Trigonal Zr3Nb2MoN6 from first principles

The starting structure is that of NbN (P6_3/mmc), with 1/2 of the Nb replaced by Zr and 1/6 of the Nb replaced by Mo in one ordered arrangement.

The geometry is from r2SCAN (our DFT code, 500 eV cutoff) under symmetry constraints. Values from PBEsol (our DFT code) follow a separate relaxation.

Computing times, on virtual CPUs of a shared AMD EPYC server
Method | k-points | One run
r2SCAN (our DFT code) | 12×12×2 | 52 s on 1 CPU
PBEsol (our DFT code) | 12×12×2 | 28 s on 1 CPU
r2SCAN+SOC (our DFT code) | 12×12×2 | 2.4 min on 1 CPU
HSE06 (our DFT code) | 11×11×2 | 2.7 min on 4 CPUs
One run is the wall time to compute the 12-atom cell from scratch, at fixed geometry with those k-points, plus any analysis of its bands, orbitals and charges, which differs between methods.

The resistivity is only the part that phonons cause in a perfect, ordered crystal, by the Boltzmann equation with harmonic phonons and no thermal expansion. In tests, half of 74 compounds measured 1.1 to 2 times r2SCAN's value, or 1.2 to 2.1 times PBEsol's, in part from their defects. A quarter measured more, carbides often several times as much, and a few about a third less than was computed. With a mean free path under about 3 nm a real metal's resistivity begins to saturate. That is left out, and may be why PBEsol puts titanium's and vanadium's about 25% high. Vanadium's is 60% high in r2SCAN, which makes its coupling too strong. The mean over directions is the inverse of the mean conductivity, and is near a polycrystal's value.

The crystal is trigonal (P3m1). Its primitive cell in extended XYZ format, in Å:
12
Lattice="3.0532 0 0 -1.5266 2.6441 0 0 0 16.6492" pbc="T T T"
N 0 0 2.788
N 0 0 16.628
N 0 0 8.363
N 0 0 5.653
N 0 0 13.71
N 0 0 11.097
Zr 1.527 0.881 4.175
Zr 0 1.763 1.384
Zr 1.527 0.881 15.247
Nb 1.527 0.881 9.728
Nb 0 1.763 6.97
Mo 0 1.763 12.474

At 0 K, r2SCAN finds no imaginary vibration in a supercell of 600 atoms, though the machine-learned potential MACE-MPA-0 finds it unstable, with imaginary vibration in a supercell of 48 atoms (down to 63i cm⁻¹).

Method | Formation energy (eV/atom) | Volume per atom (Å³) | Resistivity from phonons at 300 K (mean over directions), in μΩ cm | Bulk modulus (GPa)
r2SCAN | −1.364 | 11.20 | n/a | n/a
PBEsol | −1.385 | 10.95 | 102 | 299

It has no band gap in r2SCAN, and the states at the Fermi level are mainly Zr d and Mo d. It has none in HSE06 either. VdW-DF2 in the program VASP disagrees on the volume per atom, giving 12.03 Å³.